Relaxed structures: TiMn2

In TiMn2, every Ti atom was replaced by V, Zr, Hf or Ta. Each began in the structure of TiMn2, and the atoms and the lattice relaxed within its symmetry.

TiMn2 (P63/mmc), relaxed in PBEsol (VASP):
{"group": "P6_3/mmc", "cell": {"a": 4.671, "c": 7.724}, "sites": [["Mn", "2a", 0, 0, 0], ["Mn", "6h", 0.1721, 0.3442, 0.75], ["Ti", "4f", "1/3", "2/3", 0.0631]]}

TaMn2 (P63/mmc), relaxed in PBEsol (VASP):
{"group": "P6_3/mmc", "cell": {"a": 4.746, "c": 7.792}, "sites": [["Mn", "2a", 0, 0, 0], ["Mn", "6h", 0.1718, 0.3437, 0.75], ["Ta", "4f", "1/3", "2/3", 0.0626]]}

VMn2 (P63/mmc), held on the lattice of TiMn2, relaxed in PBEsol (VASP):
{"group": "P6_3/mmc", "cell": {"a": 4.671, "c": 7.725}, "sites": [["Mn", "2a", 0, 0, 0], ["Mn", "6h", 0.1731, 0.3462, 0.75], ["V", "4f", "1/3", "2/3", 0.0627]]}
